Crystal record: Pu2InGe (P4/mmm)

Pu2InGe was derived from Pu2InGa (Fmmm; itself made from PuGa by substitution) by replacing Ga by Ge.

PBEsol: plane-wave DFT (our DFT code), gave the structure
HSE06: hybrid DFT (our DFT code), relaxed for itself

Computing times, on virtual CPUs of a shared Intel Xeon server
Method | k-points | One run
PBEsol (our DFT code) | 9×9×4 | 2.6 min on 2 CPUs
r2SCAN (our DFT code) | 9×9×4 | 60 s on 6 CPUs
HSE06 (our DFT code) | 7×7×3 | 6.9 min on 16 CPUs
One run is the wall time to compute the 8-atom cell from scratch, at fixed geometry with those k-points, plus any analysis of its bands, orbitals and charges, which differs between methods.

Several 5f metals to which DFT gives moments, such as δ-Pu and UAl2, really have no magnetic order. Spin-orbit coupling is strong in a 5f shell, and a method leaves it out unless its name or settings say otherwise. Spin-orbit coupling splits 5f bands by about 1 eV, so the gaps, masses and densities of states of a method without it are rough. Energies that count from Pu use its fcc form with parallel spins, and not the stable α phase. PBEsol: Without a Hubbard U, the 5f levels lie too near the Fermi level, and PBEsol's volumes for magnetic 5f compounds are typically 4 to 5% below the measured ones. HSE06: A partly filled 5f shell can settle in one of several states, which need not be the lowest, nor the same in every cell. HSE06 tends to make a metal's bands too wide and its moments too large, so a GGA is often nearer to measurement. The density of states is a broadened average over interpolated bands, and can be 20% or more from the value at the Fermi level itself. Bulk Pu2InGe was computed with one antiparallel order, which can lower its symmetry. At its relaxed geometry under PBEsol, the parallel order ends about 15 meV per magnetic atom lower, so the moment, gap and stability given are not the ground state's.

data_Pu2InGe
_symmetry_space_group_name_H-M 'P4/mmm'
_symmetry_Int_Tables_number 123
_cell_length_a 4.463
_cell_length_b 4.463
_cell_length_c 4.506
_cell_angle_alpha 90
_cell_angle_beta 90
_cell_angle_gamma 90
loop_
_atom_site_label
_atom_site_fract_x
_atom_site_fract_y
_atom_site_fract_z
Ge1 0 0 0
In1 0.5 0.5 0
Pu1 0 0.5 0.5

Property | Method and value
Formation energy (eV/atom) | PBEsol gives −0.457
Volume per atom (Å³) | PBEsol gives 22.44, HSE06 gives 24.97
Density of states within 0.4 eV of E_F (states/eV per atom) | PBEsol gives 2.35, HSE06 gives 0.56

It has no band gap in PBEsol, and the states at the Fermi level are mainly Pu f. It has none in HSE06 either. In VASP, PBEsol gives a formation energy of −0.411 eV/atom.

At 0 K, PBEsol finds almost no stiffness against one strain, though LDA in our DFT code finds no imaginary vibration at the zone centre.